Relaxed structures: GaAlP2

The amount of B in GaAlP2 was varied, by putting it in place of one Ga atom (site 3 of 3) in cells of 48 and 24 atoms. In each cell the atoms and the lattice relaxed.

GaAlP2 (C2), relaxed in HSE06:
{"group": "C2", "cell": {"a": 5.472, "b": 16.409, "c": 5.472, "beta": 90.0}, "sites": [["Al", "2a", 0, 0.0001, 0], ["Al", "2a", 0, 0.6667, 0], ["Al", "2b", 0, 0.1667, 0.5], ["Ga", "2a", 0, 0.3334, 0], ["Ga", "2b", 0, 0.4998, 0.5], ["Ga", "2b", 0, 0.8333, 0.5], ["P", "4c", 0.2496, 0.9167, 0.2497], ["P", "4c", 0.2498, 0.0834, 0.7501], ["P", "4c", 0.2499, 0.2499, 0.2498]]}

GaAlP2 (C2), relaxed in PBEsol:
{"group": "C2", "cell": {"a": 5.456, "b": 16.363, "c": 5.456, "beta": 90.0}, "sites": [["Al", "2a", 0, 0.6668, 0], ["Al", "2a", 0, 0, 0], ["Al", "2b", 0, 0.1669, 0.5], ["Ga", "2a", 0, 0.3336, 0], ["Ga", "2b", 0, 0.4995, 0.5], ["Ga", "2b", 0, 0.8334, 0.5], ["P", "4c", 0.2495, 0.5832, 0.2506], ["P", "4c", 0.2499, 0.2503, 0.2495], ["P", "4c", 0.2499, 0.4165, 0.7498]]}

B substituting for Ga (site 3 of 3) in GaAlP2 (C2), 8.33% B, relaxed in HSE06:
48
Lattice="2.7128 -8.1503 5.4315 2.7128 8.1503 5.4315 -10.8538 0 0.0013" pbc="T T T"
P -9.497 -1.314 1.317
P -6.818 1.372 1.311
P -4.124 -1.397 1.373
P -1.356 1.349 1.374
Al 0.071 -2.756 2.681
Ga -8.141 0.02 2.717
Ga -2.714 -0.041 2.716
Ga -5.407 2.717 2.662
Al -5.499 -2.756 2.752
Ga -0.021 2.717 2.771
P 1.534 -4.229 3.891
P -4.077 -4.073 4.079
P -1.303 -1.397 4.06
P -6.785 -1.314 4.117
P -4.072 1.349 4.059
P 1.39 1.372 4.122
P -6.758 4.071 4.056
P -1.42 4.079 4.124
Ga -5.504 -5.426 5.379
Ga 0.075 -5.442 5.362
Al -8.138 -2.765 5.382
Al -2.695 -2.721 5.422
Al 0.011 -0.007 5.438
Al -0.02 5.43 5.442
Al -5.416 0.057 5.487
Ga -8.064 2.724 5.486
Ga -2.79 2.708 5.502
Al -5.431 5.385 5.484
P -1.295 -4.071 6.74
P -6.81 -4.079 6.809
P -4.067 -1.368 6.783
P 1.399 -1.36 6.771
P -1.365 1.343 6.798
P 1.362 4.077 6.785
P -6.603 1.524 6.955
P -4.249 3.921 6.973
Al -5.428 -2.723 8.148
Al -0.001 -2.685 8.148
Ga 2.781 0.045 8.131
B -5.428 2.716 8.148
Ga -0.001 2.712 8.148
Ga -2.783 0.045 8.164
P -4.253 1.524 9.341
P -1.401 -1.36 9.525
P 4.065 -1.368 9.512
P 1.363 1.343 9.498
Al -5.44 0.057 10.81
Al -0.013 -0.007 10.857

B substituting for Ga (site 3 of 3) in GaAlP2 (C2), 8.33% B, relaxed in PBEsol:
48
Lattice="2.7043 -8.1313 5.4163 2.7043 8.1313 5.4163 -10.8194 0 0.0012" pbc="T T T"
P -9.462 -1.305 1.315
P -6.799 1.374 1.308
P -4.11 -1.392 1.374
P -1.354 1.348 1.375
Ga -5.387 2.71 2.649
Al -5.484 -2.752 2.745
Al 0.074 -2.752 2.673
Ga -8.115 0.025 2.709
Ga -2.705 -0.039 2.709
Ga -0.024 2.71 2.768
P 1.533 -4.227 3.878
P -1.3 -1.392 4.043
P -4.056 1.348 4.042
P -6.734 4.055 4.044
P -4.065 -4.071 4.069
P -6.767 -1.305 4.103
P 1.389 1.374 4.109
P -1.42 4.064 4.117
Ga 0.079 -5.431 5.344
Ga -5.491 -5.417 5.364
Al -8.115 -2.761 5.365
Al -2.686 -2.715 5.406
Al 0.01 -0.005 5.424
Al -0.02 5.416 5.427
Al -5.4 0.06 5.471
Ga -8.034 2.714 5.471
Ga -2.785 2.7 5.489
Al -5.411 5.37 5.47
P -1.286 -4.067 6.716
P -6.792 -4.077 6.791
P -4.051 -1.362 6.766
P 1.401 -1.352 6.755
P -1.365 1.343 6.783
P 1.359 4.061 6.764
P -6.581 1.524 6.94
P -4.239 3.904 6.956
Al -5.411 -2.719 8.125
Al -0.001 -2.677 8.125
Ga -2.777 0.049 8.144
Ga 2.775 0.049 8.106
B -5.411 2.707 8.125
Ga -0.001 2.705 8.125
P -4.24 1.524 9.311
P -1.402 -1.352 9.494
P 4.049 -1.362 9.483
P 1.363 1.343 9.467
Al -0.011 -0.005 10.826
Al -5.421 0.06 10.78

B substituting for Ga (site 3 of 3) in GaAlP2 (C2), 8.33% B, relaxed in r2SCAN:
48
Lattice="2.7111 -8.1464 5.4283 2.7111 8.1464 5.4283 -10.8469 0 0.0012" pbc="T T T"
P -9.488 -1.312 1.32
P -6.813 1.373 1.313
P -4.117 -1.393 1.373
P -1.356 1.35 1.374
Al -5.492 -2.754 2.749
Al 0.068 -2.754 2.681
Ga -8.135 0.023 2.715
Ga -2.712 -0.036 2.715
Ga -5.404 2.715 2.662
Ga -0.02 2.715 2.767
P 1.528 -4.225 3.896
P -4.074 -4.075 4.077
P -1.307 -1.393 4.056
P -6.782 -1.312 4.11
P -4.068 1.35 4.055
P 1.389 1.373 4.116
P -6.755 4.065 4.055
P -1.417 4.074 4.121
Ga -5.499 -5.426 5.377
Ga 0.073 -5.441 5.361
Al -8.133 -2.762 5.381
Al -2.694 -2.72 5.419
Al 0.01 -0.005 5.435
Al -0.019 5.426 5.439
Al -5.413 0.055 5.481
Ga -8.061 2.72 5.481
Ga -2.786 2.706 5.496
Al -5.427 5.384 5.478
P -1.296 -4.073 6.736
P -6.805 -4.081 6.804
P -4.063 -1.366 6.781
P 1.398 -1.356 6.77
P -1.365 1.345 6.795
P 1.361 4.071 6.781
P -6.605 1.519 6.947
P -4.241 3.921 6.962
Al -5.424 -2.723 8.144
Al -0.001 -2.687 8.143
Ga 2.777 0.046 8.128
B -5.424 2.714 8.144
Ga -0.001 2.71 8.143
Ga -2.779 0.046 8.158
P -4.244 1.519 9.34
P -1.4 -1.356 9.516
P 4.061 -1.366 9.505
P 1.363 1.345 9.491
Al -5.436 0.055 10.807
Al -0.012 -0.005 10.851

B substituting for Ga (site 3 of 3) in GaAlP2 (C2), 16.7% B, relaxed in HSE06:
24
Lattice="5.3917 -0.0004 -5.3988 -5.3896 0.0004 -5.3968 -2.6959 8.0898 0.0006" pbc="T T T"
Al 0.005 0.063 -10.74
P -1.349 6.741 -9.449
P -1.2 1.501 -9.291
Ga 2.627 0.073 -8.101
B 0.002 2.689 -8.087
Al -2.628 5.326 -8.098
Ga -5.317 8.072 -8.091
P 1.192 1.512 -6.888
P -1.189 3.878 -6.894
P -4.027 1.331 -6.759
P -4.002 6.646 -6.711
P 1.312 6.834 -6.72
Al 0.001 0.037 -5.455
Al 0 5.356 -5.461
Ga -2.691 2.696 -5.399
Ga 2.692 2.7 -5.398
Al -5.393 5.327 -5.335
P -1.344 1.344 -4.055
P 1.345 4.055 -4.055
P -1.348 6.74 -4.099
P -4.187 3.888 -3.886
Ga 0 2.697 -2.703
Al -2.765 5.415 -2.695
P -1.364 4.065 -1.363

B substituting for Ga (site 3 of 3) in GaAlP2 (C2), 16.7% B, relaxed in PBEsol:
24
Lattice="5.3761 -0.0006 -5.3859 -5.3734 0.0005 -5.3833 -2.6882 8.0696 0.0007" pbc="T T T"
Al 0.004 0.068 -10.715
P -1.342 6.728 -9.425
P -1.196 1.501 -9.263
Ga 2.617 0.078 -8.082
B 0.003 2.68 -8.067
Al -2.617 5.31 -8.077
Ga -5.297 8.053 -8.071
P 1.188 1.511 -6.874
P -1.182 3.86 -6.878
P -4.01 1.332 -6.746
P -3.992 6.629 -6.695
P 1.303 6.825 -6.708
Al 0.003 0.04 -5.441
Ga -2.682 2.691 -5.386
Ga 2.684 2.687 -5.385
Al -0.001 5.342 -5.449
Al -5.377 5.309 -5.32
P -1.339 6.727 -4.085
P -1.343 1.344 -4.042
P 1.341 4.039 -4.047
P -4.176 3.869 -3.874
Ga 0.001 2.69 -2.697
Al -2.761 5.403 -2.69
P -1.362 4.049 -1.36

B substituting for Ga (site 3 of 3) in GaAlP2 (C2), 16.7% B, relaxed in r2SCAN:
24
Lattice="5.3902 -0.0002 -5.3979 -5.3879 0.0002 -5.3957 -2.6948 8.0876 0.0006" pbc="T T T"
Al 0.005 0.061 -10.741
P -1.347 6.741 -9.445
P -1.205 1.496 -9.293
Ga 2.629 0.073 -8.1
B 0.002 2.688 -8.085
Al -2.63 5.326 -8.097
Ga -5.318 8.074 -8.089
P 1.197 1.506 -6.883
P -1.193 3.88 -6.887
P -4.025 1.334 -6.758
P -4.004 6.65 -6.713
P 1.311 6.831 -6.723
Al 0 0.037 -5.45
Al 0.001 5.356 -5.456
Ga -2.689 2.694 -5.398
Ga 2.691 2.697 -5.398
Al -5.392 5.327 -5.337
P -1.346 1.346 -4.052
P 1.345 4.049 -4.055
P -1.345 6.741 -4.094
P -4.18 3.89 -3.892
Ga 0.001 2.695 -2.703
Al -2.761 5.411 -2.695
P -1.363 4.059 -1.361
